Relaxed structures: HfZrO4

One point defect at a time was put into HfZrO4: O vacancy (next to 2 Hf); O vacancy (next to 2 Zr). The perfect cell has 24 atoms. Its lattice was held, and the atoms relaxed.

A neutral O vacancy (next to 2 Hf) in HfZrO4 (P-4m2), 24-atom cell, relaxed in PBE (GPAW):
23
Lattice="0 7.2163 0 -7.2163 0 0 3.6081 3.6081 5.2468" pbc="T T T"
Zr -3.608 0.016 0.014
Zr -3.608 3.592 0.014
O -3.608 1.804 1.021
O -3.608 5.412 0.98
O 0 5.412 1.04
O 0 1.804 1.055
O -5.429 3.612 1.6
O -1.787 3.612 1.6
O -5.429 7.213 1.6
O -1.787 7.213 1.6
Hf -5.427 5.412 2.598
Hf -1.789 5.412 2.598
Hf -1.749 9.02 2.661
Hf 1.749 9.02 2.661
O -3.608 5.412 3.648
O -3.608 9.02 3.649
O 0 5.412 3.654
O -1.783 3.526 4.212
O 1.783 3.526 4.212
O -1.783 7.299 4.212
O 1.783 7.299 4.212
Zr -3.608 7.236 5.236
Zr -3.608 10.805 5.236
